Crystal record: In4BNP4 (Cm)

In4BNP4 was built from Ga4BNP4 (Cm; itself made from GaP by substitution) by replacing Ga by In.

How was it computed?
HSE06: hybrid DFT, gave the structure
r2SCAN: meta-GGA DFT, relaxed for itself
r2SCAN+SOC: meta-GGA DFT, at the HSE06 geometry
PET-OMAD-S: machine-learned potential, relaxed for itself

Computing times, on virtual CPUs of a shared Intel Xeon server
Method | k-points | One run
HSE06 | 9×9×9 | 1.8 min on 16 CPUs
r2SCAN | 9×9×9 | 3.9 min on 2 CPUs
r2SCAN+SOC | 9×9×9 | 2.4 min on 6 CPUs
HISS | 5×5×5 | 70 s on 4 CPUs
PET-OMAD-S | n/a | under 1 s on 1 CPU
One run is the wall time to compute the 10-atom cell from scratch, at fixed geometry with those k-points, plus any analysis of its bands, orbitals and charges, which differs between methods.

The formation energy's elemental references include orthorhombic P.

Where are the atoms?
The crystal is monoclinic (Cm). Its primitive cell in fractional coordinates:
a, b, c = 3.865, 6.475, 8.828 Å; α, β, γ = 75.36°, 102.65°, 107.37°
B 0.1656 0.5446 0.7865
N 0.0354 0.3128 0.7579
P 0.2151 0.8229 0.6073
P 0.3977 0.4346 0.3608
P 0.5858 0.033 0.1386
P 0.7607 0.6261 0.8953
In 0.9865 0.0133 0.9598
In 0.4368 0.23 0.6435
In 0.6164 0.8125 0.4203
In 0.8001 0.4201 0.18

What does the calculation predict?
Property | HSE06 | r2SCAN | r2SCAN+SOC | PET-OMAD-S
Band gap (eV) | 0.63 | 0.25 | 0.23 | n/a
Formation energy (eV/atom) | −0.085 | −0.150 | n/a | −0.056
Volume per atom (Å³) | 20.15 | 20.32 | n/a | 19.92
Bulk modulus (GPa) | n/a | n/a | n/a | 81

In HSE06 the gap is nearly direct. The hybrid HISS in a DFT program disagrees on the band gap, giving 0.93 eV.

What is known of its stability?
At 0 K, PET-OMAD-S finds no imaginary vibration in a supercell of 40 atoms.